Relaxed structures: Sn2S3Se

One point defect at a time was put into Sn2S3Se: S vacancy (site 1 of 3); Se vacancy; H interstitial. The perfect cell has 24 atoms. Its lattice was held, and the atoms relaxed.

A neutral S vacancy (site 1 of 3) in Sn2S3Se (P3m1), 24-atom cell, relaxed in LDA (CP2K):
23
Lattice="3.6732 -6.3621 0 -7.3464 0 0 0 0 -11.4932" pbc="T T T"
S -3.677 -4.645 -11.436
S -5.506 -1.151 -11.399
S -1.847 -1.151 -11.399
Sn -5.361 -3.318 -10.235
Sn -1.992 -3.318 -10.235
Sn -3.677 -0.04 -9.987
Sn -0.003 -0.239 -9.433
S -3.677 -2.192 -8.593
S -1.67 -5.07 -8.521
S 1.663 -5.07 -8.521
S -3.677 -4.203 -5.894
S -0.003 -4.15 -5.86
S -5.525 -0.995 -5.903
S -1.828 -0.995 -5.903
Sn -3.677 -2.068 -4.458
Sn -1.842 -5.24 -4.419
Sn 1.835 -5.24 -4.419
Sn -0.003 -2.07 -4.401
Se -3.677 -6.328 -2.828
Se -0.003 -6.322 -2.838
Se -5.484 -3.123 -2.827
Se -1.869 -3.123 -2.827
S -0.003 -4.258 -0.036

A neutral Se vacancy in Sn2S3Se (P3m1), 24-atom cell, relaxed in LDA (CP2K):
23
Lattice="3.6732 -6.3621 0 -7.3464 0 0 0 0 -11.4932" pbc="T T T"
S -0.015 -4.272 -11.46
S -5.527 -1.105 -11.466
S -1.849 -1.105 -11.466
S -3.688 -4.304 -11.439
Sn -1.851 -3.224 -9.997
Sn 1.821 -3.224 -9.997
Sn -3.688 -0.038 -10.015
Sn -0.015 -0.037 -9.984
S -1.828 -5.34 -8.55
S 1.798 -5.34 -8.55
S -3.688 -2.155 -8.56
S -0.015 -2.141 -8.555
S -3.688 -4.259 -5.895
S -0.015 -3.887 -5.817
S -5.486 -0.985 -5.833
S -1.89 -0.985 -5.833
Sn -1.712 -5.208 -4.593
Sn 1.682 -5.208 -4.593
Sn -3.688 -2.105 -4.375
Sn -0.015 -1.87 -3.948
Se -0.015 -6.338 -2.807
Se -1.984 -3.399 -2.754
Se 1.954 -3.399 -2.754

A neutral H interstitial in Sn2S3Se (P3m1), 24-atom cell, relaxed in PBE+D3(BJ) (VASP):
25
Lattice="3.708 -6.4224 0 -7.4159 0 0 0 0 -11.7818" pbc="T T T"
S -3.675 -4.278 -11.703
S -0.033 -4.278 -11.703
S -5.562 -1.053 -11.72
S -1.854 -1.071 -11.711
Sn 1.854 -3.224 -10.257
Sn -3.6 -6.381 -10.173
Sn -0.108 -6.381 -10.173
Sn -1.854 -3.218 -10.177
S 1.854 -5.412 -8.816
S -3.715 -2.129 -8.768
S 0.007 -2.129 -8.768
S -1.854 -5.315 -8.654
S -5.562 -1.055 -5.954
S -3.72 -4.222 -5.933
S 0.012 -4.222 -5.933
S -1.854 -1.022 -5.926
Sn -1.854 -5.337 -4.51
Sn -3.709 -2.086 -4.453
Sn 0.001 -2.086 -4.453
Sn 1.854 -5.302 -4.446
Se -3.699 -6.364 -2.827
Se -0.009 -6.364 -2.827
Se -5.562 -3.157 -2.818
Se -1.854 -3.156 -2.824
H -1.854 -1.743 -1.164

A neutral H interstitial in Sn2S3Se (P3m1), 24-atom cell, relaxed in LDA (CP2K):
25
Lattice="3.6732 -6.3621 0 -7.3464 0 0 0 0 -11.4932" pbc="T T T"
S -3.643 -4.242 -11.413
S -0.03 -4.242 -11.413
S -1.837 -1.084 -11.424
S -5.51 -1.047 -11.428
Sn 1.837 -3.194 -9.979
Sn -3.576 -6.329 -9.907
Sn -0.097 -6.329 -9.907
Sn -1.837 -3.188 -9.906
S 1.837 -5.356 -8.556
S -3.677 -2.109 -8.511
S 0.004 -2.109 -8.511
S -1.837 -5.272 -8.416
S -3.679 -4.171 -5.82
S 0.006 -4.171 -5.82
S -5.51 -1.041 -5.847
S -1.837 -1.003 -5.814
Sn -1.837 -5.293 -4.425
Sn -3.673 -2.053 -4.352
Sn 0 -2.053 -4.352
Sn 1.837 -5.242 -4.347
Se -3.661 -6.289 -2.761
Se -0.012 -6.289 -2.761
Se -5.51 -3.116 -2.754
Se -1.837 -3.108 -2.748
H -1.837 -1.799 -1.193
